Relaxed structures: RbScTe2

In RbScTe2, one Te atom in 14 (site 2 of 2) was replaced by S, Se or Sb. All runs used one cell of 28 atoms, in which the atoms and the lattice relaxed.

S substituting for Te (site 2 of 2) in RbScTe2 (R3m), 1 in 14, relaxed in r2SCAN (VASP):
{"group": "R3", "cell": {"a": 11.347, "c": 25.499}, "sites": [["Rb", "3a", 0, 0, 0.5711], ["Rb", "9b", 0.0487, 0.2361, 0.239], ["Rb", "9b", 0.1493, 0.7112, 0.5694], ["S", "3a", 0, 0, 0.7886], ["Sc", "3a", 0, 0, 0.4029], ["Sc", "9b", 0.0508, 0.2401, 0.0708], ["Sc", "9b", 0.1558, 0.7114, 0.4053], ["Te", "3a", 0, 0, 0.0078], ["Te", "9b", 0.049, 0.2409, 0.6726], ["Te", "9b", 0.0503, 0.2414, 0.4677], ["Te", "9b", 0.1372, 0.7101, 0.0082], ["Te", "9b", 0.1429, 0.7184, 0.801]]}

S substituting for Te (site 2 of 2) in RbScTe2 (R3m), 1 in 14, relaxed in PBEsol (VASP):
{"group": "R3", "cell": {"a": 11.167, "c": 25.198}, "sites": [["Rb", "3a", 0, 0, 0.8573], ["Rb", "9b", 0.0447, 0.8154, 0.5258], ["Rb", "9b", 0.1454, 0.4308, 0.8562], ["S", "3a", 0, 0, 0.6393], ["Sc", "3a", 0, 0, 0.0259], ["Sc", "9b", 0.0449, 0.823, 0.6896], ["Sc", "9b", 0.1438, 0.4266, 0.0246], ["Te", "3a", 0, 0, 0.4213], ["Te", "9b", 0.0425, 0.8027, 0.0873], ["Te", "9b", 0.0512, 0.8094, 0.294], ["Te", "9b", 0.1414, 0.4256, 0.4231], ["Te", "9b", 0.1426, 0.4258, 0.6273]]}

Se substituting for Te (site 2 of 2) in RbScTe2 (R3m), 1 in 14, relaxed in r2SCAN (VASP):
{"group": "R3", "cell": {"a": 11.377, "c": 25.509}, "sites": [["Rb", "3a", 0, 0, 0.5713], ["Rb", "9b", 0.0485, 0.2369, 0.2388], ["Rb", "9b", 0.1483, 0.7122, 0.5696], ["Sc", "3a", 0, 0, 0.403], ["Sc", "9b", 0.0496, 0.2394, 0.0705], ["Sc", "9b", 0.1509, 0.7126, 0.4047], ["Se", "3a", 0, 0, 0.7938], ["Te", "3a", 0, 0, 0.0075], ["Te", "9b", 0.0487, 0.2399, 0.673], ["Te", "9b", 0.0491, 0.24, 0.4673], ["Te", "9b", 0.1388, 0.7115, 0.0078], ["Te", "9b", 0.1429, 0.7168, 0.8007]]}

Se substituting for Te (site 2 of 2) in RbScTe2 (R3m), 1 in 14, relaxed in PBEsol (VASP):
{"group": "R3", "cell": {"a": 11.195, "c": 25.211}, "sites": [["Rb", "3a", 0, 0, 0.8572], ["Rb", "9b", 0.0457, 0.8145, 0.5256], ["Rb", "9b", 0.1445, 0.4299, 0.8564], ["Sc", "3a", 0, 0, 0.0259], ["Sc", "9b", 0.046, 0.8179, 0.6904], ["Sc", "9b", 0.1434, 0.4273, 0.0249], ["Se", "3a", 0, 0, 0.634], ["Te", "3a", 0, 0, 0.4216], ["Te", "9b", 0.0443, 0.8047, 0.0878], ["Te", "9b", 0.0498, 0.8095, 0.2942], ["Te", "9b", 0.1421, 0.4267, 0.4227], ["Te", "9b", 0.1428, 0.4271, 0.6276]]}

Sb substituting for Te (site 2 of 2) in RbScTe2 (R3m), 1 in 14, relaxed in r2SCAN (VASP):
{"group": "R3", "cell": {"a": 11.358, "c": 25.828}, "sites": [["Rb", "3a", 0, 0, 0.7144], ["Rb", "9b", 0.0466, 0.809, 0.381], ["Rb", "9b", 0.1429, 0.429, 0.7146], ["Sb", "3a", 0, 0, 0.4848], ["Sc", "3a", 0, 0, 0.8825], ["Sc", "9b", 0.0465, 0.8136, 0.5487], ["Sc", "9b", 0.1435, 0.4278, 0.8825], ["Te", "3a", 0, 0, 0.2782], ["Te", "9b", 0.0465, 0.8089, 0.9451], ["Te", "9b", 0.0489, 0.8106, 0.1524], ["Te", "9b", 0.1412, 0.427, 0.2792], ["Te", "9b", 0.1426, 0.4282, 0.4856]]}

Sb substituting for Te (site 2 of 2) in RbScTe2 (R3m), 1 in 14, relaxed in PBEsol (VASP):
{"group": "R3", "cell": {"a": 11.152, "c": 25.565}, "sites": [["Rb", "3a", 0, 0, 0.1428], ["Rb", "9b", 0.0469, 0.2375, 0.8092], ["Rb", "9b", 0.1423, 0.7132, 0.1428], ["Sb", "3a", 0, 0, 0.3729], ["Sc", "3a", 0, 0, 0.9747], ["Sc", "9b", 0.0493, 0.239, 0.6413], ["Sc", "9b", 0.147, 0.7131, 0.9751], ["Te", "3a", 0, 0, 0.5784], ["Te", "9b", 0.0476, 0.2399, 0.2441], ["Te", "9b", 0.0478, 0.2386, 0.0387], ["Te", "9b", 0.1416, 0.7125, 0.5784], ["Te", "9b", 0.144, 0.7158, 0.3718]]}
